Relaxed structures: TaS2H

In TaS2H, one S atom in 14 (site 1 of 2) was replaced by P, Se or I. All runs used one cell of 28 atoms, in which the atoms and the lattice relaxed.

P substituting for S (site 1 of 2) in TaS2H (R3m), 1 in 14, spin-polarized, relaxed in r2SCAN+D3(BJ) (VASP):
{"group": "R3", "cell": {"a": 8.825, "c": 18.504}, "sites": [["H", "3a", 0, 0, 0.0953], ["H", "9b", 0.0477, 0.8105, 0.7652], ["H", "9b", 0.144, 0.4284, 0.0945], ["P", "3a", 0, 0, 0.8484], ["S", "3a", 0, 0, 0.6753], ["S", "9b", 0.0463, 0.8084, 0.3406], ["S", "9b", 0.0472, 0.8105, 0.5157], ["S", "9b", 0.1428, 0.4295, 0.8492], ["S", "9b", 0.1447, 0.4307, 0.6738], ["Ta", "3a", 0, 0, 0.4275], ["Ta", "9b", 0.0474, 0.8098, 0.0948], ["Ta", "9b", 0.141, 0.4259, 0.4283]]}

P substituting for S (site 1 of 2) in TaS2H (R3m), 1 in 14, spin-polarized, relaxed in rev-vdW-DF2 (VASP):
{"group": "R3", "cell": {"a": 8.835, "c": 18.405}, "sites": [["H", "3a", 0, 0, 0.6187], ["H", "9b", 0.0483, 0.2385, 0.2868], ["H", "9b", 0.1445, 0.7143, 0.6153], ["P", "3a", 0, 0, 0.8619], ["S", "3a", 0, 0, 0.0412], ["S", "9b", 0.0471, 0.2379, 0.5307], ["S", "9b", 0.0479, 0.2363, 0.7083], ["S", "9b", 0.1417, 0.7132, 0.0416], ["S", "9b", 0.1436, 0.714, 0.8643], ["Ta", "3a", 0, 0, 0.2869], ["Ta", "9b", 0.0482, 0.2389, 0.9528], ["Ta", "9b", 0.1434, 0.7143, 0.2863]]}

Se substituting for S (site 1 of 2) in TaS2H (R3m), 1 in 14, relaxed in r2SCAN+D3(BJ) (VASP):
{"group": "R3", "cell": {"a": 8.81, "c": 18.948}, "sites": [["H", "3a", 0, 0, 0.6197], ["H", "9b", 0.048, 0.238, 0.2864], ["H", "9b", 0.1439, 0.7143, 0.6177], ["S", "3a", 0, 0, 0.0374], ["S", "9b", 0.0462, 0.2367, 0.5338], ["S", "9b", 0.0475, 0.2385, 0.7051], ["S", "9b", 0.1423, 0.7141, 0.0387], ["S", "9b", 0.1435, 0.7134, 0.8673], ["Se", "3a", 0, 0, 0.8586], ["Ta", "3a", 0, 0, 0.2868], ["Ta", "9b", 0.0482, 0.2401, 0.9528], ["Ta", "9b", 0.1425, 0.7137, 0.2863]]}

Se substituting for S (site 1 of 2) in TaS2H (R3m), 1 in 14, relaxed in rev-vdW-DF2 (VASP):
{"group": "R3", "cell": {"a": 8.826, "c": 18.92}, "sites": [["H", "3a", 0, 0, 0.9053], ["H", "9b", 0.0482, 0.238, 0.5721], ["H", "9b", 0.1441, 0.7142, 0.9033], ["S", "3a", 0, 0, 0.324], ["S", "9b", 0.0462, 0.2367, 0.8187], ["S", "9b", 0.0476, 0.2385, 0.9917], ["S", "9b", 0.1422, 0.7141, 0.3253], ["S", "9b", 0.1436, 0.7134, 0.1522], ["Se", "3a", 0, 0, 0.1432], ["Ta", "3a", 0, 0, 0.5725], ["Ta", "9b", 0.0483, 0.2401, 0.2385], ["Ta", "9b", 0.1425, 0.7137, 0.5721]]}

I substituting for S (site 1 of 2) in TaS2H (R3m), 1 in 14, relaxed in r2SCAN+D3(BJ) (VASP):
{"group": "R3", "cell": {"a": 8.822, "c": 19.521}, "sites": [["H", "3a", 0, 0, 0.6207], ["H", "9b", 0.0496, 0.2377, 0.288], ["H", "9b", 0.1481, 0.7144, 0.616], ["I", "3a", 0, 0, 0.8441], ["S", "3a", 0, 0, 0.0344], ["S", "9b", 0.0422, 0.2341, 0.5366], ["S", "9b", 0.0456, 0.2386, 0.7034], ["S", "9b", 0.1417, 0.7143, 0.0378], ["S", "9b", 0.1455, 0.7127, 0.8704], ["Ta", "3a", 0, 0, 0.2883], ["Ta", "9b", 0.05, 0.2451, 0.9541], ["Ta", "9b", 0.1404, 0.7109, 0.2868]]}

I substituting for S (site 1 of 2) in TaS2H (R3m), 1 in 14, relaxed in rev-vdW-DF2 (VASP):
{"group": "R3", "cell": {"a": 8.832, "c": 19.499}, "sites": [["H", "3a", 0, 0, 0.9064], ["H", "9b", 0.0499, 0.2378, 0.5736], ["H", "9b", 0.148, 0.7143, 0.9016], ["I", "3a", 0, 0, 0.1295], ["S", "3a", 0, 0, 0.3212], ["S", "9b", 0.0424, 0.2343, 0.8215], ["S", "9b", 0.0458, 0.2387, 0.9899], ["S", "9b", 0.1417, 0.7143, 0.3244], ["S", "9b", 0.1455, 0.7128, 0.1553], ["Ta", "3a", 0, 0, 0.5741], ["Ta", "9b", 0.0499, 0.2447, 0.2398], ["Ta", "9b", 0.1404, 0.711, 0.5725]]}
